Relaxed structures: Cu2SiS3

Biaxial strain was applied to Cu2SiS3 in the (001) plane. Positive strain is tensile. The atoms and the rest of the lattice relaxed, so that the only stress is the imposed one.

Cu2SiS3 (Cmc21), relaxed in PBE0-1/3 (our DFT code):
{"group": "Cmc2_1", "cell": {"a": 11.016, "b": 6.428, "c": 6.047}, "sites": [["Cu", "8b", 0.1612, 0.1608, 0.4986], ["S", "4a", 0, 0.3505, 0.3389], ["S", "8b", 0.159, 0.1816, 0.8778], ["Si", "4a", 0, 0.3329, 0.9699]]}

Cu2SiS3 (Cmc21), relaxed in vdW-DF (SIESTA):
{"group": "Cmc2_1", "cell": {"a": 11.283, "b": 6.603, "c": 6.231}, "sites": [["Cu", "8b", 0.1605, 0.158, 0.5008], ["S", "4a", 0, 0.3482, 0.6599], ["S", "8b", 0.1603, 0.1817, 0.1235], ["Si", "4a", 0, 0.3325, 0.0301]]}

Cu2SiS3 (Cmc21), -1% biaxial strain in the (001) plane, relaxed in HSE06 (our DFT code):
{"group": "Cmc2_1", "cell": {"a": 10.905, "b": 6.36, "c": 6.093}, "sites": [["Cu", "8b", 0.1605, 0.1624, 0.5013], ["S", "4a", 0, 0.348, 0.3376], ["S", "8b", 0.1606, 0.1794, 0.876], ["Si", "4a", 0, 0.3326, 0.9695]]}

Cu2SiS3 (Cmc21), -1% biaxial strain in the (001) plane, relaxed in PBEsol (our DFT code):
{"group": "Cmc2_1", "cell": {"a": 10.715, "b": 6.233, "c": 6.045}, "sites": [["Cu", "8b", 0.1607, 0.1649, 0.4976], ["S", "4a", 0, 0.3407, 0.6579], ["S", "8b", 0.1644, 0.1739, 0.1279], ["Si", "4a", 0, 0.3304, 0.0295]]}

Cu2SiS3 (Cmc21), -1% biaxial strain in the (001) plane, relaxed in r2SCAN (our DFT code):
{"group": "Cmc2_1", "cell": {"a": 10.801, "b": 6.289, "c": 6.077}, "sites": [["Cu", "8b", 0.1608, 0.164, 0.498], ["S", "4a", 0, 0.3438, 0.6597], ["S", "8b", 0.1624, 0.1764, 0.1266], ["Si", "4a", 0, 0.3314, 0.0295]]}

Cu2SiS3 (Cmc21), -1% biaxial strain in the (001) plane, relaxed in PBE0-1/3 (our DFT code):
{"group": "Cmc2_1", "cell": {"a": 10.905, "b": 6.364, "c": 6.082}, "sites": [["Cu", "8b", 0.1605, 0.1617, 0.499], ["S", "4a", 0, 0.3494, 0.6633], ["S", "8b", 0.16, 0.1805, 0.1233], ["Si", "4a", 0, 0.333, 0.0305]]}

Cu2SiS3 (Cmc21), -2% biaxial strain in the (001) plane, relaxed in HSE06 (our DFT code):
{"group": "Cmc2_1", "cell": {"a": 10.794, "b": 6.296, "c": 6.129}, "sites": [["Cu", "8b", 0.1599, 0.163, 0.4961], ["S", "4a", 0, 0.3469, 0.665], ["S", "8b", 0.1615, 0.1784, 0.1252], ["Si", "4a", 0, 0.3329, 0.0309]]}

Cu2SiS3 (Cmc21), -2% biaxial strain in the (001) plane, relaxed in PBEsol (our DFT code):
{"group": "Cmc2_1", "cell": {"a": 10.607, "b": 6.171, "c": 6.086}, "sites": [["Cu", "8b", 0.1601, 0.1649, 0.4947], ["S", "4a", 0, 0.3396, 0.6609], ["S", "8b", 0.1652, 0.1734, 0.1292], ["Si", "4a", 0, 0.3311, 0.0297]]}

Cu2SiS3 (Cmc21), -2% biaxial strain in the (001) plane, relaxed in r2SCAN (our DFT code):
{"group": "Cmc2_1", "cell": {"a": 10.691, "b": 6.226, "c": 6.115}, "sites": [["Cu", "8b", 0.1602, 0.1642, 0.5047], ["S", "4a", 0, 0.3427, 0.3376], ["S", "8b", 0.1633, 0.1758, 0.8722], ["Si", "4a", 0, 0.3319, 0.9701]]}

Cu2SiS3 (Cmc21), -2% biaxial strain in the (001) plane, relaxed in PBE0-1/3 (our DFT code):
{"group": "Cmc2_1", "cell": {"a": 10.795, "b": 6.299, "c": 6.119}, "sites": [["Cu", "8b", 0.1599, 0.1623, 0.5036], ["S", "4a", 0, 0.3482, 0.3343], ["S", "8b", 0.1609, 0.1795, 0.8755], ["Si", "4a", 0, 0.3333, 0.9691]]}

Cu2SiS3 (Cmc21), -3% biaxial strain in the (001) plane, relaxed in HSE06 (our DFT code):
{"group": "Cmc2_1", "cell": {"a": 10.684, "b": 6.232, "c": 6.169}, "sites": [["Cu", "8b", 0.1592, 0.1635, 0.4932], ["S", "4a", 0, 0.3457, 0.6678], ["S", "8b", 0.1624, 0.1775, 0.1264], ["Si", "4a", 0, 0.3335, 0.0314]]}

Cu2SiS3 (Cmc21), -3% biaxial strain in the (001) plane, relaxed in PBEsol (our DFT code):
{"group": "Cmc2_1", "cell": {"a": 10.498, "b": 6.108, "c": 6.129}, "sites": [["Cu", "8b", 0.1594, 0.165, 0.5083], ["S", "4a", 0, 0.3385, 0.3358], ["S", "8b", 0.166, 0.1729, 0.8697], ["Si", "4a", 0, 0.3319, 0.9699]]}

Cu2SiS3 (Cmc21), -3% biaxial strain in the (001) plane, relaxed in r2SCAN (our DFT code):
{"group": "Cmc2_1", "cell": {"a": 10.582, "b": 6.162, "c": 6.154}, "sites": [["Cu", "8b", 0.1595, 0.1644, 0.5076], ["S", "4a", 0, 0.3416, 0.3347], ["S", "8b", 0.1641, 0.1751, 0.871], ["Si", "4a", 0, 0.3326, 0.9696]]}

Cu2SiS3 (Cmc21), -3% biaxial strain in the (001) plane, relaxed in PBE0-1/3 (our DFT code):
{"group": "Cmc2_1", "cell": {"a": 10.685, "b": 6.235, "c": 6.158}, "sites": [["Cu", "8b", 0.1592, 0.1629, 0.5065], ["S", "4a", 0, 0.347, 0.3315], ["S", "8b", 0.1618, 0.1785, 0.8743], ["Si", "4a", 0, 0.3337, 0.9685]]}

Cu2SiS3 (Cmc21), -3% biaxial strain in the (001) plane, relaxed in vdW-DF (SIESTA):
{"group": "Cmc2_1", "cell": {"a": 10.943, "b": 6.406, "c": 6.351}, "sites": [["Cu", "8b", 0.1589, 0.1615, 0.5074], ["S", "4a", 0, 0.3456, 0.3323], ["S", "8b", 0.1628, 0.1779, 0.8733], ["Si", "4a", 0, 0.3333, 0.968]]}

Cu2SiS3 (Cmc21), -3% biaxial strain in the (001) plane, other dimensions held, relaxed in HSE06 (our DFT code):
{"group": "Cmc2_1", "cell": {"a": 10.684, "b": 6.232, "c": 6.059}, "sites": [["Cu", "8b", 0.1592, 0.1633, 0.4961], ["S", "4a", 0, 0.346, 0.6644], ["S", "8b", 0.1625, 0.1777, 0.1255], ["Si", "4a", 0, 0.3324, 0.0307]]}

Cu2SiS3 (Cmc21), -3% biaxial strain in the (001) plane, other dimensions held, relaxed in PBEsol (our DFT code):
{"group": "Cmc2_1", "cell": {"a": 10.498, "b": 6.108, "c": 6.007}, "sites": [["Cu", "8b", 0.1593, 0.1649, 0.5054], ["S", "4a", 0, 0.3393, 0.3388], ["S", "8b", 0.1662, 0.1731, 0.871], ["Si", "4a", 0, 0.3307, 0.9701]]}

Cu2SiS3 (Cmc21), -3% biaxial strain in the (001) plane, other dimensions held, relaxed in r2SCAN (our DFT code):
{"group": "Cmc2_1", "cell": {"a": 10.582, "b": 6.162, "c": 6.042}, "sites": [["Cu", "8b", 0.1597, 0.1644, 0.5047], ["S", "4a", 0, 0.3421, 0.3377], ["S", "8b", 0.1641, 0.1752, 0.872], ["Si", "4a", 0, 0.3317, 0.9704]]}

Cu2SiS3 (Cmc21), -3% biaxial strain in the (001) plane, other dimensions held, relaxed in PBE0-1/3 (our DFT code):
{"group": "Cmc2_1", "cell": {"a": 10.685, "b": 6.235, "c": 6.047}, "sites": [["Cu", "8b", 0.1592, 0.1627, 0.5034], ["S", "4a", 0, 0.3472, 0.3351], ["S", "8b", 0.1619, 0.1787, 0.8751], ["Si", "4a", 0, 0.3327, 0.9694]]}
